Relaxed structures: MnN

In MnN, every Mn atom was replaced by Ti, V or Co. Each began in the structure of MnN, and the atoms and the lattice relaxed within its symmetry.

MnN (I4/mmm), spin-polarized, relaxed in r2SCAN (VASP):
{"group": "I4/mmm", "cell": {"a": 2.98, "c": 4.151}, "sites": [["Mn", "2a", 0, 0, 0], ["N", "2b", 0, 0, 0.5]]}

TiN (I4/mmm), relaxed in r2SCAN (VASP):
{"group": "I4/mmm", "cell": {"a": 2.998, "c": 4.237}, "sites": [["N", "2b", 0, 0, 0.5], ["Ti", "2a", 0, 0, 0]]}

VN (I4/mmm), unstable to distortion according to a learned potential, relaxed in r2SCAN (VASP):
{"group": "I4/mmm", "cell": {"a": 2.906, "c": 4.097}, "sites": [["N", "2b", 0, 0, 0.5], ["V", "2a", 0, 0, 0]]}

CoN (Fm-3m), unstable to distortion according to a learned potential, relaxed in r2SCAN (VASP):
{"group": "Fm-3m", "cell": {"a": 3.978}, "sites": [["Co", "4a", 0, 0, 0], ["N", "4b", 0, 0, 0.5]]}

CoN (Fm-3m), unstable to distortion according to a learned potential, relaxed in PBEsol (VASP):
{"group": "Fm-3m", "cell": {"a": 3.949}, "sites": [["Co", "4a", 0, 0, 0], ["N", "4b", 0, 0, 0.5]]}

VN (I4/mmm), held on the lattice of MnN, relaxed in r2SCAN (VASP):
{"group": "I4/mmm", "cell": {"a": 2.98, "c": 4.151}, "sites": [["N", "2b", 0, 0, 0.5], ["V", "2a", 0, 0, 0]]}

VN (I4/mmm), held on the lattice of MnN, relaxed in PBEsol (VASP):
{"group": "I4/mmm", "cell": {"a": 2.903, "c": 4.048}, "sites": [["N", "2b", 0, 0, 0.5], ["V", "2a", 0, 0, 0]]}
